Computed properties of Ta2NiRh (Pmm2)

This crystal was modelled from NbRh (Pmma) by replacing Nb by Ta, then making a 1 + 1 superlattice of Rh and Ni (100) planes.

r2SCAN: meta-GGA DFT (our DFT code), gave the structure
HSE06: hybrid DFT (our DFT code), relaxed for itself
MACE-MPA-0: machine-learned potential, relaxed for itself
vdW-DF3-opt2: plane-wave DFT (Quantum ESPRESSO), relaxed for itself

Computing times, on virtual CPUs of a shared AMD EPYC server
Method | k-points | One run
r2SCAN (our DFT code) | 14×9×8 | 75 s on 1 CPU
r2SCAN (GPAW) | 14×9×8 | not given
vdW-DF3-opt2 (Quantum ESPRESSO) | 14×9×8 | not given
r2SCAN+rVV10 (our DFT code) | 14×9×8 | 61 s on 1 CPU
HSE06 (our DFT code) | 13×9×8 | 85 s on 6 CPUs
MACE-MPA-0 | n/a | under 1 s on 1 CPU
One run is the wall time to compute the 4-atom cell from scratch, at fixed geometry with those k-points, plus any analysis of its bands, orbitals and charges, which differs between methods.

A machine-learned potential finds that this structure, once disturbed, distorts and gains at least 21 meV per atom. The properties listed below are for a state with no moment on Ni. HSE06 tends to make a metal's bands too wide and its moments too large, so a GGA is often nearer to measurement. vdW-DF3-opt2 is a nonlocal van der Waals functional of the third generation, whose exchange and kernel were fitted together to molecular dimers. The density of states is a broadened average over interpolated bands, and can be 20% or more from the value at the Fermi level itself.

Method | Formation energy (eV/atom) | Volume per atom (Å³) | Density of states within 0.4 eV of E_F (states/eV per atom)
r2SCAN | −0.281 | 14.99 | 0.88
HSE06 | −0.328 | 14.95 | 0.61
MACE-MPA-0 | −0.308 | 15.19 | n/a
vdW-DF3-opt2 | n/a | 14.96 | 0.97

It has no band gap in r2SCAN. It has none in HSE06 either.

At 0 K, PBEsol in our DFT code finds it unstable against strain.

{"space_group": "Pmm2 (No. 25)", "abc_angstrom": [2.784, 4.529, 4.756], "angles": [90, 90, 90], "sites": [["Ta", "1a", 0, 0, 0.7967], ["Ta", "1b", 0, 0.5, 0.2041], ["Ni", "1c", 0.5, 0, 0.3143], ["Rh", "1d", 0.5, 0.5, 0.6849]]}